Crystal record: YSc2Ti3Pt3 (Amm2)

This crystal was built from ScTiNi (P-62m) by replacing Ni by Pt, then replacing 33.3% of the Sc by Y in an ordered pattern.

Method
Our DFT code relaxed the cell in r2SCAN, with our DFT code's soft PAW datasets, plane waves to 500 eV, Gaussian smearing of 0.1 eV. That geometry also served for the hybrid HSE06 (our DFT code). A copy was also relaxed with PBEsol (VASP) and rVV10+SOC (our DFT code).

Computing times, on virtual CPUs of a shared AMD EPYC server
Method | k-points | One run
r2SCAN (our DFT code) | 6×6×8 | 2.3 min on 1 CPU
r2SCAN (VASP) | 6×6×8 | not given
PBEsol (VASP) | 6×6×8 | not given
rVV10+SOC (our DFT code) | 6×6×8 | 3.3 min on 2 CPUs
mBEEF (VASP) | 6×6×8 | not given
r2SCAN+D3(BJ) (our DFT code) | 6×6×8 | 2.5 min on 2 CPUs
HSE06 (our DFT code) | 6×6×8 | 3.2 min on 8 CPUs
One run is the wall time to compute the 9-atom cell from scratch, at fixed geometry with those k-points, plus any analysis of its bands, orbitals and charges, which differs between methods.

HSE06 tends to make a metal's bands too wide and its moments too large, so a GGA is often nearer to measurement. The density of states is a broadened average over interpolated bands, and can be 20% or more from the value at the Fermi level itself.

Structure
The crystal is orthorhombic (Amm2). Its primitive cell in extended XYZ format, in Å:
9
Lattice="6.6952 0.05 0 -3.3043 5.7232 0 0 0 4.4993" pbc="T T T"
Y -1.907 3.303 0
Sc 0.603 5.738 0
Sc 1.424 2.397 0
Ti -0.815 1.412 2.25
Ti 1.684 0.019 2.25
Ti 2.532 4.324 2.25
Pt -0.054 0.093 0
Pt 3.329 1.911 2.25
Pt 0.072 3.846 2.25

Properties
Property | Method and value
Formation energy (eV/atom) | r2SCAN gives −0.925, PBEsol gives −0.825, rVV10+SOC gives −0.796
Volume per atom (Å³) | r2SCAN gives 19.24, PBEsol gives 18.71, rVV10+SOC gives 19.64
Density of states within 0.4 eV of E_F (states/eV per atom) | r2SCAN gives 0.85, HSE06 gives 0.53, PBEsol gives 1.00, rVV10+SOC gives 1.07

It has no band gap in r2SCAN. It has none in HSE06 either.

Stability
At 0 K, the machine-learned potential SevenNet-l3i5 finds no imaginary vibration in a supercell of 72 atoms. Its r2SCAN energy of mixing from ScTiPt and YTiPt in the P-62m structure is +5 meV/atom.